Relaxed structures: SrMgPF

Superlattices of SrMgPF and SrZnPF were built with (100) interfaces. Each has n planes of Mg and then n of Zn, and n was varied. Indices refer to the conventional cell of the ordered crystal (P4/nmm). Each stands free: its atoms and lattice relaxed, so the two kinds of layer share one in-plane lattice. The two pure crystals are given unstrained, in the same structure.

SrMgPF (P4/nmm), relaxed in HSE06 (VASP):
{"group": "P4/nmm", "origin": 2, "cell": {"a": 4.182, "c": 9.092}, "sites": [["F", "2b", 0.25, 0.75, 0.5], ["Mg", "2a", 0.25, 0.75, 0], ["P", "2c", 0.25, 0.25, 0.1653], ["Sr", "2c", 0.25, 0.25, 0.6503]]}

SrMgPF (P4/nmm), relaxed in PBEsol (VASP):
{"group": "P4/nmm", "origin": 2, "cell": {"a": 4.163, "c": 8.958}, "sites": [["F", "2b", 0.25, 0.75, 0.5], ["Mg", "2a", 0.25, 0.75, 0], ["P", "2c", 0.25, 0.25, 0.1697], ["Sr", "2c", 0.25, 0.25, 0.6498]]}

SrMgPF (P4/nmm), relaxed in r2SCAN (VASP):
{"group": "P4/nmm", "origin": 2, "cell": {"a": 4.184, "c": 9.051}, "sites": [["F", "2b", 0.25, 0.75, 0.5], ["Mg", "2a", 0.25, 0.75, 0], ["P", "2c", 0.25, 0.25, 0.1655], ["Sr", "2c", 0.25, 0.25, 0.6497]]}

SrMgPF (P4/nmm), relaxed in WC (GPAW):
{"group": "P4/nmm", "origin": 2, "cell": {"a": 4.164, "c": 8.96}, "sites": [["F", "2b", 0.25, 0.75, 0.5], ["Mg", "2a", 0.25, 0.75, 0], ["P", "2c", 0.25, 0.25, 0.1697], ["Sr", "2c", 0.25, 0.25, 0.6493]]}

SrMgPF (P4/nmm), relaxed in mBEEF (VASP):
{"group": "P4/nmm", "origin": 2, "cell": {"a": 4.187, "c": 9.158}, "sites": [["F", "2b", 0.25, 0.75, 0.5], ["Mg", "2a", 0.25, 0.75, 0], ["P", "2c", 0.25, 0.25, 0.1618], ["Sr", "2c", 0.25, 0.25, 0.6515]]}

Sr2MgZnP2F2 (P-4m2), 1 + 1 superlattice, relaxed in PBEsol (VASP):
{"group": "P-4m2", "cell": {"a": 4.061, "c": 8.971}, "sites": [["F", "1c", 0.5, 0.5, 0.5], ["F", "1d", 0, 0, 0.5], ["Mg", "1b", 0.5, 0.5, 0], ["P", "2g", 0, 0.5, 0.8332], ["Sr", "2g", 0, 0.5, 0.3445], ["Zn", "1a", 0, 0, 0]]}

Sr2MgZnP2F2 (P-4m2), 1 + 1 superlattice, relaxed in r2SCAN (VASP):
{"group": "P-4m2", "cell": {"a": 4.087, "c": 9.065}, "sites": [["F", "1c", 0.5, 0.5, 0.5], ["F", "1d", 0, 0, 0.5], ["Mg", "1b", 0.5, 0.5, 0], ["P", "2g", 0, 0.5, 0.8364], ["Sr", "2g", 0, 0.5, 0.3451], ["Zn", "1a", 0, 0, 0]]}

Sr2MgZnP2F2 (P-4m2), 1 + 1 superlattice, relaxed in WC (GPAW):
{"group": "P-4m2", "cell": {"a": 4.062, "c": 8.973}, "sites": [["F", "1c", 0.5, 0.5, 0.5], ["F", "1d", 0, 0, 0.5], ["Mg", "1b", 0.5, 0.5, 0], ["P", "2g", 0, 0.5, 0.8332], ["Sr", "2g", 0, 0.5, 0.345], ["Zn", "1a", 0, 0, 0]]}

Sr2MgZnP2F2 (P-4m2), 1 + 1 superlattice, relaxed in mBEEF (VASP):
{"group": "P-4m2", "cell": {"a": 4.107, "c": 9.154}, "sites": [["F", "1c", 0.5, 0.5, 0.5], ["F", "1d", 0, 0, 0.5], ["Mg", "1b", 0.5, 0.5, 0], ["P", "2g", 0, 0.5, 0.8391], ["Sr", "2g", 0, 0.5, 0.3444], ["Zn", "1a", 0, 0, 0]]}

Sr2MgZnP2F2 (P21/m), 2 + 2 superlattice, relaxed in PBEsol (VASP):
{"group": "P2_1/m", "cell": {"a": 8.139, "b": 4.064, "c": 8.967, "beta": 90.09}, "sites": [["F", "2e", 0.1244, 0.75, 0.5015], ["F", "2e", 0.3745, 0.25, 0.5017], ["Mg", "2e", 0.1307, 0.75, 0.9986], ["P", "2e", 0.1303, 0.25, 0.1676], ["P", "2e", 0.3828, 0.75, 0.8344], ["Sr", "2e", 0.1254, 0.25, 0.6544], ["Sr", "2e", 0.3747, 0.75, 0.3439], ["Zn", "2e", 0.3777, 0.25, 0.9984]]}

Sr2MgZnP2F2 (P21/m), 2 + 2 superlattice, relaxed in r2SCAN (VASP):
{"group": "P2_1/m", "cell": {"a": 8.19, "b": 4.091, "c": 9.059, "beta": 90.09}, "sites": [["F", "2e", 0.1246, 0.75, 0.5012], ["F", "2e", 0.3747, 0.25, 0.5012], ["Mg", "2e", 0.1303, 0.75, 0.9994], ["P", "2e", 0.129, 0.25, 0.1645], ["P", "2e", 0.3815, 0.75, 0.8377], ["Sr", "2e", 0.1256, 0.25, 0.6535], ["Sr", "2e", 0.3749, 0.75, 0.3442], ["Zn", "2e", 0.3768, 0.25, 0.9998]]}

SrZnPF (P4/nmm), relaxed in HSE06 (VASP):
{"group": "P4/nmm", "origin": 2, "cell": {"a": 4.034, "c": 9.053}, "sites": [["F", "2b", 0.25, 0.75, 0.5], ["P", "2c", 0.25, 0.25, 0.1609], ["Sr", "2c", 0.25, 0.25, 0.6586], ["Zn", "2a", 0.25, 0.75, 0]]}

SrZnPF (P4/nmm), relaxed in r2SCAN (VASP):
{"group": "P4/nmm", "origin": 2, "cell": {"a": 4.018, "c": 9.016}, "sites": [["F", "2b", 0.25, 0.75, 0.5], ["P", "2c", 0.25, 0.25, 0.1605], ["Sr", "2c", 0.25, 0.25, 0.6593], ["Zn", "2a", 0.25, 0.75, 0]]}

SrZnPF (P4/nmm), relaxed in mBEEF (VASP):
{"group": "P4/nmm", "origin": 2, "cell": {"a": 4.048, "c": 9.071}, "sites": [["F", "2b", 0.25, 0.75, 0.5], ["P", "2c", 0.25, 0.25, 0.1593], ["Sr", "2c", 0.25, 0.25, 0.6594], ["Zn", "2a", 0.25, 0.75, 0]]}
